Rb2AgBi (Cmcm)

The starting structure is a calculated one, made by putting other elements into a structure from the Materials Project or the Crystallography Open Database and relaxing it with the learned potential PET-OMat.

Structure relaxed by HSE06 in our DFT code. Relaxed separately: r2SCAN (our DFT code), r2SCAN+SOC (our DFT code) and the machine-learned potential PET-OMat-S.

Computing times, on virtual CPUs of a shared AMD EPYC server
Method | k-points | One run
HSE06 (our DFT code) | 4×4×4 | 55 s on 4 CPUs
r2SCAN (our DFT code) | 4×4×4 | 62 s on 1 CPU
r2SCAN+SOC (our DFT code) | 4×4×4 | 71 s on 2 CPUs
TASK (VASP) | 4×4×4 | not given
DD-PBE0 (our DFT code) | 2×2×2 | 46 s on 1 CPU
PET-OMat-S | n/a | under 1 s on 1 CPU
One run is the wall time to compute the 8-atom cell from scratch, at fixed geometry with those k-points, plus any analysis of its bands, orbitals and charges, which differs between methods. One run of DD-PBE0 (our DFT code) leaves out the run for its permittivity.

The crystal is orthorhombic (Cmcm). Its primitive cell in fractional coordinates:
a, b, c = 7.077, 7.077, 6.714 Å; α, β, γ = 90°, 90°, 74.98°
Rb 0.8237 0.5173 0.25
Rb 0.1763 0.4827 0.75
Rb 0.5173 0.8237 0.75
Rb 0.4827 0.1763 0.25
Ag 0 0 0
Ag 0 0 0.5
Bi 0.2588 0.7412 0.25
Bi 0.7412 0.2588 0.75

Property | HSE06 | r2SCAN | r2SCAN+SOC | PET-OMat-S
Band gap (eV) | 1.14 | 1.07 | 0.84 | n/a
Formation energy (eV/atom) | −0.377 | −0.409 | −0.396 | −0.309
Volume per atom (Å³) | 40.60 | 39.82 | 39.69 | 41.70
Bulk modulus (GPa) | n/a | n/a | n/a | 12
Harmonic-mean electron mass (m_e) | n/a | 0.192 | 0.181 | n/a
Harmonic-mean hole mass (m_e) | n/a | n/a | 0.89 | n/a

In HSE06 the gap is indirect. Local-orbital LDA in the program SIESTA disagrees on the harmonic-mean hole mass, giving 1.72 m_e. TASK in the program VASP disagrees on the band gap, giving 2.14 eV.

At 0 K, HSE06 finds no imaginary vibration at the zone centre.